Ba2AgSb (R3m)

This crystal was modelled from Ba2AgP (R3m) by replacing P by Sb.

VASP relaxed the cell in r2SCAN, with PBE PAW potentials (Ag, Sb, Ba_sv_GW), a 520 eV cutoff, Gaussian smearing of 0.02 eV. That geometry also served for the hybrid HSE06 (VASP).

Computing times, on virtual CPUs of a shared Intel Xeon server
Method | k-points | One run
r2SCAN (VASP) | 7×7×7 | 3.8 min on 1 CPU
TPSS (VASP) | 7×7×7 | 4.4 min on 1 CPU
SOGGA11-X (VASP) | 4×4×4 | 4.3 min on 8 CPUs
HSE06 (VASP) | 4×4×4 | 3.7 min on 8 CPUs
One run is the wall time to compute the 4-atom cell from scratch, at fixed geometry with those k-points, plus any analysis of its bands, orbitals and charges, which differs between methods.

Spin-orbit coupling is left out of the gap, though the crystal holds Sb. A mobility here is the drift mobility that phonons alone allow, with no impurities, defects or alloy disorder; a Hall mobility can be 0.6 to 2 times that. It is from the Boltzmann equation at the r2SCAN geometry, with bands fitted to a separate HSE06 run and spin–orbit coupling added. The phonons and couplings are PBEsol's, as the program for them takes no meta-GGA. The phonons are adjusted to match the speeds of sound and zone-centre vibrations of r2SCAN (VASP), and PBEsol's permittivity is lowered by a rule tuned to measured ones. In tests with r2SCAN the mobility was 0.7 to 1.2 times the highest measured one for the purest crystals (Si, Ge, GaAs and InP). Across 33 crystals this ratio was typically 1.3, as it was with PBEsol, and between 0.8 and 5 in four cases out of five. A change of under about 10% can be numerical.

The crystal is trigonal (R3m). Its primitive cell in extended XYZ format, in Å:
4
Lattice="4.9967 0 0 -2.4984 -4.3273 0 0 2.8849 -8.225" pbc="T T T"
Sb 2.498 1.442 -6.497
Ag 0 -2.885 -2.507
Ba 0 0 -0.138
Ba 0 0 -4.682

Property | r2SCAN | HSE06
Band gap (eV) | 0.74 | 0.91
Formation energy (eV/atom) | −0.731 | n/a
Volume per atom (Å³) | 44.46 | n/a
Electron mobility at 300 K (mean over directions), in cm²/(V s) | 97 | n/a

In r2SCAN the gap is indirect; the valence edge is mainly Sb p. SOGGA11-X typically makes a semiconductor's gap 1.6 eV too wide. The hybrid SOGGA11-X in the program VASP disagrees on the band gap, giving 2.10 eV. AK13 in the program VASP disagrees on the band gap, giving 1.67 eV.

At 0 K, r2SCAN finds no imaginary vibration at the zone centre.